Relaxed structures: Ga6Al2NP7

One point defect at a time was put into Ga6Al2NP7: Al-on-P antisite (site 3 of 7); Ga vacancy (site 2 of 6); H interstitial. The perfect cell has 32 atoms. Its lattice was held, and the atoms relaxed.

Ga6Al2NP7 (Pm), relaxed in r2SCAN:
{"group": "Pm", "cell": {"a": 9.238, "b": 3.786, "c": 9.252, "beta": 109.8}, "sites": [["Al", "1a", 0.1168, 0, 0.3661], ["Al", "1b", 0.7473, 0.5, 0.2597], ["Ga", "1a", 0.3648, 0, 0.1172], ["Ga", "1a", 0.6594, 0, 0.8785], ["Ga", "1a", 0.8791, 0, 0.6609], ["Ga", "1b", 0.261, 0.5, 0.7484], ["Ga", "1b", 0.5026, 0.5, 0.5016], ["Ga", "1b", 0.9717, 0.5, 0.9711], ["N", "1a", 0.8743, 0, 0.8747], ["P", "1a", 0.1249, 0, 0.6252], ["P", "1a", 0.3733, 0, 0.3734], ["P", "1a", 0.6232, 0, 0.1244], ["P", "1b", 0.2336, 0.5, 0.9891], ["P", "1b", 0.5188, 0.5, 0.7577], ["P", "1b", 0.7598, 0.5, 0.5194], ["P", "1b", 0.9894, 0.5, 0.2325]]}

Ga6Al2NP7 (Pm), relaxed in PBEsol:
{"group": "Pm", "cell": {"a": 9.216, "b": 3.778, "c": 9.235, "beta": 109.83}, "sites": [["Al", "1a", 0.1163, 0, 0.3659], ["Al", "1b", 0.7471, 0.5, 0.2602], ["Ga", "1a", 0.3641, 0, 0.1169], ["Ga", "1a", 0.66, 0, 0.8789], ["Ga", "1a", 0.8796, 0, 0.6618], ["Ga", "1b", 0.2615, 0.5, 0.7483], ["Ga", "1b", 0.5028, 0.5, 0.5016], ["Ga", "1b", 0.971, 0.5, 0.9701], ["N", "1a", 0.8749, 0, 0.8753], ["P", "1a", 0.1247, 0, 0.6253], ["P", "1a", 0.3734, 0, 0.3734], ["P", "1a", 0.6226, 0, 0.124], ["P", "1b", 0.233, 0.5, 0.9887], ["P", "1b", 0.5194, 0.5, 0.758], ["P", "1b", 0.7607, 0.5, 0.5203], ["P", "1b", 0.989, 0.5, 0.2314]]}

A neutral Al-on-P antisite (site 3 of 7) in Ga6Al2NP7 (Pm), 32-atom cell, relaxed in r2SCAN:
32
Lattice="0 -7.5716 0 9.2383 0 -0.0289 -3.1067 3.7858 8.7149" pbc="T T T"
Ga 3.05 -5.679 1.007
P 5.401 -5.679 1.048
Ga 3.003 -1.893 1.005
P 5.352 -1.893 1.109
P 8.422 -3.79 1.973
P 8.422 0.004 1.973
Al 6.103 -3.8 2.259
Al 6.103 0.014 2.259
Al 0.058 -5.679 3.07
Al -0.056 -1.893 3.142
P 2.37 -5.679 3.229
P 2.273 -1.893 3.232
Ga 3.086 -3.773 4.35
Ga 3.086 -0.013 4.35
P 5.401 -3.802 4.515
P 5.401 0.017 4.515
P -0.833 -1.893 5.385
Al -0.87 1.893 5.418
Ga 6.033 -1.893 5.72
Ga 5.999 1.893 5.862
Ga 0.133 -3.646 6.547
Ga 0.133 -0.14 6.547
P 2.452 -3.766 6.587
P 2.452 -0.02 6.587
Ga 3.41 -1.893 7.649
N 5.386 -1.893 7.595
Ga 3.292 1.893 7.688
N 5.256 1.893 7.668
Ga 5.943 -3.797 8.422
Ga 5.943 0.011 8.422
P -0.919 -3.775 8.607
P -0.919 -0.011 8.607

A neutral Al-on-P antisite (site 3 of 7) in Ga6Al2NP7 (Pm), 32-atom cell, relaxed in PBEsol:
32
Lattice="0 -7.5557 0 9.2159 0 -0.0319 -3.1021 3.7778 8.6986" pbc="T T T"
Ga 3.035 -5.667 0.992
P 5.381 -5.667 1.035
Ga 2.989 -1.889 0.999
P 5.332 -1.889 1.108
P 8.4 -3.786 1.958
P 8.4 0.009 1.958
Al 6.084 -3.796 2.257
Al 6.084 0.018 2.257
Al 0.061 -5.667 3.063
Al -0.064 -1.889 3.134
P 2.373 -5.667 3.221
P 2.266 -1.889 3.225
Ga 3.081 -3.762 4.34
Ga 3.081 -0.015 4.34
P 5.395 -3.798 4.514
P 5.395 0.02 4.514
P -0.837 -1.889 5.375
Al -0.871 1.889 5.414
Ga 6.02 -1.889 5.715
Ga 5.976 1.889 5.859
Ga 0.137 -3.642 6.529
Ga 0.137 -0.136 6.529
P 2.451 -3.758 6.575
P 2.451 -0.02 6.575
Ga 3.406 -1.889 7.634
N 5.378 -1.889 7.584
Ga 3.279 1.889 7.68
N 5.24 1.889 7.662
Ga 5.921 -3.789 8.393
Ga 5.921 0.011 8.393
P -0.927 -3.769 8.583
P -0.927 -0.009 8.583

A neutral Ga vacancy (site 2 of 6) in Ga6Al2NP7 (Pm), 32-atom cell, relaxed in r2SCAN:
31
Lattice="0 -7.5716 0 9.2383 0 -0.0289 -3.1067 3.7858 8.7149" pbc="T T T"
P 2.232 -7.473 0.017
P 2.232 -3.884 0.017
P 5.265 -5.679 1.023
Ga 2.998 -1.893 1.006
P 5.373 -1.893 1.059
P 8.401 -3.798 1.995
P 8.401 0.012 1.995
Al 6.051 -3.828 2.2
Al 6.051 0.042 2.2
P 2.341 -5.679 3.082
Al -0.021 -5.679 3.17
Al -0.087 -1.893 3.191
P 2.28 -1.893 3.249
Ga 3.063 -3.827 4.305
Ga 3.063 0.041 4.305
P 5.4 -3.789 4.488
P 5.4 0.003 4.488
P -0.788 -1.893 5.466
P -0.756 1.893 5.483
Ga 6.058 -1.893 5.73
Ga 6.073 1.893 5.732
Ga 0.081 -3.767 6.604
P 2.44 -3.79 6.576
Ga 0.081 -0.019 6.604
P 2.44 0.004 6.576
N 5.371 -1.893 7.596
Ga 3.376 1.893 7.628
N 5.372 1.893 7.592
Ga 3.373 -1.893 7.656
Ga 6.007 -3.777 8.438
Ga 6.007 -0.008 8.438

A neutral Ga vacancy (site 2 of 6) in Ga6Al2NP7 (Pm), 32-atom cell, relaxed in PBEsol:
31
Lattice="0 -7.5557 0 9.2159 0 -0.0319 -3.1021 3.7778 8.6986" pbc="T T T"
P 2.258 -7.376 0.075
P 2.258 -3.957 0.075
P 5.148 -5.667 0.986
Ga 2.974 -1.889 0.973
P 5.355 -1.889 1.05
P 8.37 -3.802 1.985
P 8.37 0.024 1.985
Al 6.015 -3.844 2.179
Al 6.015 0.066 2.179
P 2.365 -5.667 2.965
Al -0.005 -5.667 3.185
Al -0.107 -1.889 3.182
P 2.268 -1.889 3.23
Ga 3.043 -3.836 4.272
Ga 3.043 0.058 4.272
P 5.384 -3.785 4.474
P 5.384 0.007 4.474
P -0.788 -1.889 5.466
P -0.749 1.889 5.502
Ga 6.036 -1.889 5.72
Ga 6.064 1.889 5.726
Ga 0.082 -3.753 6.623
P 2.44 -3.787 6.555
Ga 0.082 -0.025 6.623
P 2.44 0.009 6.555
Ga 3.362 -1.889 7.641
N 5.359 -1.889 7.588
Ga 3.385 1.889 7.619
N 5.383 1.889 7.59
Ga 6.012 -3.761 8.423
Ga 6.012 -0.017 8.423

A neutral H interstitial in Ga6Al2NP7 (Pm), 32-atom cell, spin-polarized, relaxed in r2SCAN:
33
Lattice="0 -7.5716 0 9.2383 0 -0.0289 -3.1067 3.7858 8.7149" pbc="T T T"
Ga 3.076 -5.619 1.047
Ga 2.994 -1.872 1.004
P 5.37 -1.925 1.035
P 5.425 -5.656 1.074
P 8.44 -3.767 2.006
P 8.455 0.071 2.049
Al 6.132 -0.021 2.166
Al 6.126 -3.777 2.266
Al -0.045 -1.867 3.173
P 2.291 -1.913 3.232
P 2.287 -5.671 3.253
Al -0.061 -5.632 3.259
Ga 3.071 -0.015 4.315
Ga 3.077 -3.795 4.367
P 5.39 -0.082 4.394
P 5.391 -3.832 4.522
P -0.813 -1.917 5.423
P -0.808 1.903 5.498
Ga 6.053 1.77 5.621
Ga 6.061 -1.917 5.697
P 2.354 -0.091 6.518
Ga 0.025 -0.033 6.506
Ga 0.076 -3.769 6.556
P 2.444 -3.828 6.601
N 5.216 1.419 7.409
Ga 3.338 -1.908 7.627
N 5.343 -1.769 7.566
Ga 3.244 1.756 7.577
H 5.586 2.23 7.943
Ga 5.948 -0.113 8.425
Ga 6.035 -3.354 8.522
P -0.922 0.008 8.624
P -0.865 -3.697 8.673

A neutral H interstitial in Ga6Al2NP7 (Pm), 32-atom cell, spin-polarized, relaxed in PBEsol (doubtful):
33
Lattice="0 -7.5557 0 9.2159 0 -0.0319 -3.1021 3.7778 8.6986" pbc="T T T"
Ga 3.062 -5.617 1.04
Ga 2.973 -1.881 0.995
P 5.341 -1.922 1.026
P 5.408 -5.646 1.062
P 8.419 -3.77 1.988
P 8.428 0.056 2.026
Al 6.104 -0.024 2.164
Al 6.106 -3.768 2.26
P 2.276 -5.666 3.239
Al -0.07 -5.63 3.247
Al -0.045 -1.875 3.163
P 2.288 -1.909 3.225
Ga 3.068 -0.014 4.306
Ga 3.065 -3.793 4.352
P 5.384 -0.068 4.397
P 5.376 -3.826 4.511
P -0.817 -1.913 5.408
P -0.805 1.897 5.487
Ga 6.047 1.784 5.628
Ga 6.041 -1.914 5.677
Ga 0.08 -3.76 6.532
P 2.356 -0.081 6.507
Ga 0.031 -0.035 6.489
P 2.436 -3.819 6.583
N 5.217 1.448 7.421
N 5.319 -1.774 7.539
Ga 3.32 -1.904 7.607
Ga 3.242 1.768 7.573
H 5.605 2.245 7.985
Ga 5.928 -0.119 8.401
Ga 6.02 -3.322 8.508
P -0.877 -3.701 8.642
P -0.93 -0.007 8.6
